Relaxed structures from a DFT study of Sn on Hf's site in HfO2 (P42/nmc)

They can include metastable forms and reference structures, such as a clean host or a free molecule. Learned potentials proposed many of the starting structures, and made any amorphous part.

A periodic cell (Hf19O40Sn, charge +1, net moment 1 μB), relaxed in DD-RSH-CAM:
60
Lattice="3.5764 7.1528 -5.2019 3.5764 7.1528 5.2019 7.1528 -3.5764 -5.2019" pbc="T T T"
O 9.908 2.782 -8.04
O 8.032 4.459 -7.525
Hf 6.254 4.477 -6.49
Hf 9.869 4.457 -6.507
O 6.235 2.7 -5.472
O 9.898 6.241 -5.472
O 6.262 6.264 -5.475
O 9.85 2.666 -5.448
O 13.399 9.847 -5.43
O 8 0.899 -4.951
O 8.083 8.009 -4.963
O 4.44 4.478 -4.931
O 8.085 4.462 -4.95
O 11.662 8.06 -4.921
Hf 7.929 -0.915 -3.972
Hf 8.178 9.781 -3.979
Hf 4.478 2.68 -3.907
Hf 8.053 2.67 -3.899
Hf 4.516 6.247 -3.91
Hf 8.013 6.228 -3.928
Hf 11.578 6.267 -3.898
Hf 11.693 9.836 -3.869
O 6.278 10.071 -3.015
O 6.236 -0.965 -2.868
O 2.67 2.614 -2.927
O 6.27 2.705 -2.872
O 6.266 6.108 -2.889
O 9.77 6.426 -2.871
O 9.868 9.764 -2.871
O 9.826 2.63 -2.837
O 4.495 0.885 -2.343
O 8.034 0.872 -2.339
O 4.442 4.412 -2.337
O 8.089 4.45 -2.344
O 11.669 8.066 -2.327
O 4.634 8.164 -2.334
O 7.862 8.209 -2.346
O 8.075 11.653 -2.325
Hf 2.665 0.903 -1.363
Hf 6.267 4.441 -1.356
Hf 6.265 0.867 -1.301
Hf 2.699 4.45 -1.27
Hf 9.82 4.455 -1.262
Hf 9.823 8.074 -1.326
Hf 6.258 11.671 -1.284
Sn 6.253 8.006 -1.133
O 6.269 9.831 -0.35
O 2.669 2.66 -0.306
O 6.242 2.661 -0.269
O 6.266 6.225 -0.269
O 9.856 6.257 -0.266
O 0.877 0.872 0.26
O 4.472 4.45 0.266
O 8.038 4.459 0.272
O 4.488 8.02 0.285
O 8.055 8.02 0.264
Hf 4.439 6.209 1.318
Hf 8.015 6.237 1.317
O 6.241 6.307 2.329
O 4.403 8.094 2.868
